Relaxed structures: GaAl2

Films of GaAl2 with (001) faces were cut to different thicknesses. Each has the bulk's composition, and bare surfaces. Indices refer to the conventional cell of the ordered crystal (C2/m). On the cubic axes of the simpler crystal in which Al and Ga aren't told apart, (001) is of the type {111}. The in-plane lattice was held at the bulk's, and all atoms relaxed.

GaAl2 (C2/m), relaxed in PBE (GPAW):
{"group": "C2/m", "cell": {"a": 14.902, "b": 2.968, "c": 4.89, "beta": 107.29}, "sites": [["Al", "4i", 0.0846, 0.5, 0.2569], ["Al", "4i", 0.2488, 0, 0.2502], ["Ga", "4i", 0.0839, 0, 0.7578]]}

The (001) surface of GaAl2 (C2/m), 4.7 Å film, relaxed in PBE (GPAW):
6
Lattice="2.9663 0 0 -1.4831 7.4506 0 0 0 15.4274" pbc="T T F"
Ga 0 0.136 6.374
Al 1.483 2.652 6.568
Al 0 5.081 6.593
Al 0 6.818 8.835
Al 0 1.796 8.86
Ga 1.483 4.313 9.054

The (001) surface of GaAl2 (C2/m), 9.4 Å film, relaxed in PBE (GPAW):
12
Lattice="2.9663 0 0 -1.4831 7.4506 0 0 0 20.132" pbc="T T F"
Ga 0 0.171 6.448
Al 1.483 2.688 6.63
Al 0 5.132 6.606
Al 0 1.854 8.915
Ga 1.483 4.362 8.948
Al 0 6.896 8.861
Al 1.483 1.094 11.217
Ga 1.483 6.036 11.184
Al 0 3.502 11.271
Al 0 0.259 13.502
Al 0 5.267 13.526
Ga 1.483 2.776 13.684

The (001) surface of GaAl2 (C2/m), 14.1 Å film, relaxed in PBE (GPAW):
18
Lattice="2.9663 0 0 -1.4831 7.4506 0 0 0 24.8367" pbc="T T F"
Ga 0 0.208 6.405
Al 0 5.155 6.526
Al 1.483 2.711 6.568
Al 0 6.919 8.832
Al 0 1.893 8.883
Ga 1.483 4.412 8.884
Al 1.483 1.125 11.232
Al 0 3.577 11.237
Ga 1.483 6.093 11.231
Al 0 0.322 13.605
Ga 1.483 2.804 13.606
Al 0 5.32 13.6
Al 0 1.978 16.005
Ga 1.483 4.485 15.953
Al 0 7.004 15.954
Al 0 3.742 18.311
Al 1.483 6.187 18.269
Ga 1.483 1.239 18.432

The (001) surface of GaAl2 (C2/m), 18.8 Å film, relaxed in PBE (GPAW):
24
Lattice="2.9663 0 0 -1.4831 7.4506 0 0 0 29.5413" pbc="T T F"
Ga 0 0.188 6.388
Al 0 5.143 6.52
Al 1.483 2.7 6.566
Al 0 6.897 8.824
Al 0 1.867 8.876
Ga 1.483 4.388 8.884
Al 1.483 1.11 11.21
Al 0 3.565 11.209
Ga 1.483 6.077 11.223
Al 0 0.337 13.575
Ga 1.483 2.838 13.559
Al 0 5.332 13.59
Al 0 2.064 15.951
Ga 1.483 4.558 15.982
Al 0 7.059 15.966
Ga 1.483 1.319 18.319
Al 0 3.831 18.332
Al 1.483 6.286 18.331
Al 0 0.499 20.717
Ga 1.483 3.008 20.657
Al 0 5.53 20.666
Al 0 2.254 23.021
Al 1.483 4.696 22.975
Ga 0 7.209 23.153
